Crystal record: Ni6Cd2HgPb3 (P-6m2)

This crystal was modelled from Ni2CdPb (P-6m2; itself made from NiIn by substitution) by replacing 33.3% of the Cd by Hg in an ordered pattern.

The geometry is from PBE (Quantum ESPRESSO, 45 Ry cutoff) under symmetry constraints. Values from the machine-learned potential PET-OMat-S follow a separate relaxation.

Computing times, on virtual CPUs of a shared server
Method | k-points | One run
PBE (Quantum ESPRESSO) | 6×6×3 | 4.2 min on 8 CPUs
r2SCAN (VASP) | 6×6×3 | not given
PET-OMat-S | n/a | under 1 s on 1 CPU
One run is the wall time to compute the 12-atom cell from scratch, at fixed geometry with those k-points, plus any analysis of its bands, orbitals and charges, which differs between methods.

The density of states is a broadened average over interpolated bands, and can be 20% or more from the value at the Fermi level itself. The properties listed below are for a state with no moment on Ni. The k-mesh alone can make changes of about 3% in the density of states, so its trend here is hardly resolved.

{"space_group": "P-6m2 (No. 187)", "abc_angstrom": [5.305, 5.305, 9.032], "angles": [90, 90, 120], "sites": [["Ni", "6n", 0.5011, 0.0023, 0.25], ["Hg", "1e", 0.6667, 0.3333, 0], ["Cd", "1f", 0.6667, 0.3333, 0.5], ["Cd", "1d", 0.3333, 0.6667, 0.5], ["Pb", "1c", 0.3333, 0.6667, 0], ["Pb", "2g", 0, 0, 0.2644]]}

Property | Method and value
Formation energy (eV/atom) | PBE gives 0.048, PET-OMat-S gives 0.059
Volume per atom (Å³) | PBE gives 18.35, PET-OMat-S gives 18.18
Bulk modulus (GPa) | PET-OMat-S gives 94
Density of states within 0.4 eV of E_F (states/eV per atom) | PBE gives 0.57

It has no band gap in PBE, and the states at the Fermi level are mainly Ni d.

At 0 K, PET-OMat-S finds no imaginary vibration in a supercell of 48 atoms. In PBE it is unstable against its elements.